Relaxed structures: CdTe

In CdTe, one Cd atom in 16 was replaced by Ni, Ge or Mo. All runs used one cell of 32 atoms, in which the atoms and the lattice relaxed.

Ni substituting for Cd in CdTe (F-43m), 1 in 16, spin-polarized, relaxed in r2SCAN (VASP):
{"group": "I-43m", "cell": {"a": 13.028}, "sites": [["Cd", "6b", 0, 0, 0.5], ["Cd", "24g", 0.0011, 0.2461, 0.7539], ["Ni", "2a", 0, 0, 0], ["Te", "8c", 0.1138, 0.1138, 0.8862], ["Te", "24g", 0.1247, 0.3735, 0.6265]]}

Ge substituting for Cd in CdTe (F-43m), 1 in 16, relaxed in r2SCAN (VASP):
{"group": "I-43m", "cell": {"a": 13.153}, "sites": [["Cd", "6b", 0, 0, 0.5], ["Cd", "24g", 0.0001, 0.251, 0.749], ["Ge", "2a", 0, 0, 0], ["Te", "8c", 0.1272, 0.1272, 0.8728], ["Te", "24g", 0.1245, 0.1245, 0.3746]]}

Ge substituting for Cd in CdTe (F-43m), 1 in 16, relaxed in PBEsol (VASP):
{"group": "I-43m", "cell": {"a": 13.024}, "sites": [["Cd", "6b", 0, 0, 0.5], ["Cd", "24g", 0, 0.2511, 0.7489], ["Ge", "2a", 0, 0, 0], ["Te", "8c", 0.1272, 0.1272, 0.8728], ["Te", "24g", 0.1245, 0.1245, 0.3746]]}

Mo substituting for Cd in CdTe (F-43m), 1 in 16, spin-polarized, relaxed in r2SCAN (VASP) (doubtful: a missing or small moment may come from starting with too little spin, or none):
{"group": "I-43m", "cell": {"a": 13.08}, "sites": [["Cd", "6b", 0, 0, 0.5], ["Cd", "24g", 0, 0.2481, 0.7519], ["Mo", "2a", 0, 0, 0], ["Te", "8c", 0.1175, 0.1175, 0.8825], ["Te", "24g", 0.1244, 0.374, 0.626]]}

Mo substituting for Cd in CdTe (F-43m), 1 in 16, spin-polarized, relaxed in PBEsol (VASP) (doubtful: a missing or small moment may come from starting with too little spin, or none):
{"group": "I-43m", "cell": {"a": 12.959}, "sites": [["Cd", "6b", 0, 0, 0.5], ["Cd", "24g", 0.0005, 0.2483, 0.2483], ["Mo", "2a", 0, 0, 0], ["Te", "8c", 0.1167, 0.1167, 0.8833], ["Te", "24g", 0.1243, 0.374, 0.626]]}
